Orthorhombic PbSi2Ge3 from first principles

This crystal was derived from PbSi2Ge3 (I-4m2; itself made from SiGe by substitution) by rearranging the Si and Pb atoms into a pattern of space group C2221.

Quantum ESPRESSO relaxed the cell in PBE, with SPMS 1.0 norm-conserving PBE pseudopotentials, cutoffs of 50 Ry for the orbitals and 200 Ry for the density, and Gaussian smearing of 0.1 eV. A copy was also relaxed with the machine-learned potential MACE-MPA-0.

Computing times, on virtual CPUs of a shared server
Method | k-points | One run
PBE (Quantum ESPRESSO) | 5×5×5 | 3.3 min on 8 CPUs
rSCAN (GPAW) | 5×5×5 | not given
MACE-MPA-0 | n/a | under 1 s on 1 CPU
One run is the wall time to compute the 12-atom cell from scratch, at fixed geometry with those k-points, plus any analysis of its bands, orbitals and charges, which differs between methods.

{"space_group": "C2221 (No. 20)", "abc_angstrom": [5.884, 17.503, 5.848], "angles": [90, 90, 90], "sites": [["Si", "4b", 0, 0.5848, 0.25], ["Pb", "4b", 0, 0.0881, 0.75], ["Ge", "4a", 0.7129, 0, 0], ["Ge", "8c", 0.2678, 0.1734, 0.0294], ["Si", "4b", 0, 0.2533, 0.25]]}

Si has 4 Ge at 2.43 to 2.49 Å.

At 0 K, MACE-MPA-0 finds no imaginary vibration in a supercell of 48 atoms. In PBE it is unstable against its elements.

Property | Method and value
Formation energy (eV/atom) | PBE gives 0.157, MACE-MPA-0 gives 0.165
Volume per atom (Å³) | PBE gives 25.09, MACE-MPA-0 gives 24.57
Bulk modulus (GPa) | MACE-MPA-0 gives 53

It has no band gap in PBE.